Relaxed structures: Nb2S3Se

One point defect at a time was put into Nb2S3Se: S vacancy (site 1 of 3); S vacancy (site 2 of 3); Se vacancy. The perfect cell has 24 atoms. Its lattice was held, and the atoms relaxed.

Nb2S3Se (P3m1), relaxed in PBE+D3(BJ) (GPAW):
{"group": "P3m1", "cell": {"a": 3.328, "c": 11.679}, "sites": [["Nb", "1a", 0, 0, 0.24], ["Nb", "1a", 0, 0, 0.7538], ["S", "1b", "1/3", "2/3", 0.1095], ["S", "1c", "2/3", "1/3", 0.6212], ["S", "1c", "2/3", "1/3", 0.8867], ["Se", "1b", "1/3", "2/3", 0.3888]]}

A neutral S vacancy (site 1 of 3) in Nb2S3Se (P3m1), 24-atom cell, relaxed in PBE+D3(BJ) (GPAW):
{"group": "P3m1", "cell": {"a": 6.656, "c": 11.679}, "sites": [["Nb", "1c", "2/3", "1/3", 0.241], ["Nb", "1c", "2/3", "1/3", 0.7508], ["Nb", "3d", 0.1629, 0.3259, 0.2386], ["Nb", "3d", 0.1818, 0.3636, 0.7517], ["S", "1a", 0, 0, 0.6544], ["S", "1b", "1/3", "2/3", 0.1118], ["S", "3d", 0.0025, 0.5012, 0.615], ["S", "3d", 0.3357, 0.1678, 0.1082], ["S", "3d", 0.5018, 0.0035, 0.8879], ["Se", "1b", "1/3", "2/3", 0.3839], ["Se", "3d", 0.3321, 0.1661, 0.3891]]}

A neutral S vacancy (site 2 of 3) in Nb2S3Se (P3m1), 24-atom cell, relaxed in PBE+D3(BJ) (GPAW):
{"group": "P3m1", "cell": {"a": 6.656, "c": 11.679}, "sites": [["Nb", "1b", "1/3", "2/3", 0.245], ["Nb", "1b", "1/3", "2/3", 0.7532], ["Nb", "3d", 0.3289, 0.1645, 0.7536], ["Nb", "3d", 0.3663, 0.1831, 0.2434], ["S", "1c", "2/3", "1/3", 0.623], ["S", "1c", "2/3", "1/3", 0.8843], ["S", "3d", 0.0039, 0.502, 0.1087], ["S", "3d", 0.1667, 0.3333, 0.8865], ["S", "3d", 0.167, 0.334, 0.6197], ["Se", "1a", 0, 0, 0.3618], ["Se", "3d", 0.5008, 0.0016, 0.3958]]}

A neutral Se vacancy in Nb2S3Se (P3m1), 24-atom cell, relaxed in PBE+D3(BJ) (GPAW):
{"group": "P3m1", "cell": {"a": 6.656, "c": 11.679}, "sites": [["Nb", "1b", "1/3", "2/3", 0.2397], ["Nb", "1b", "1/3", "2/3", 0.7525], ["Nb", "3d", 0.3269, 0.1634, 0.7529], ["Nb", "3d", 0.3639, 0.182, 0.2378], ["S", "1a", 0, 0, 0.1412], ["S", "1c", "2/3", "1/3", 0.6227], ["S", "1c", "2/3", "1/3", 0.8828], ["S", "3d", 0.1669, 0.3338, 0.6192], ["S", "3d", 0.1673, 0.3345, 0.8863], ["S", "3d", 0.5003, 0.0006, 0.1037], ["Se", "3d", 0.0011, 0.5005, 0.3908]]}
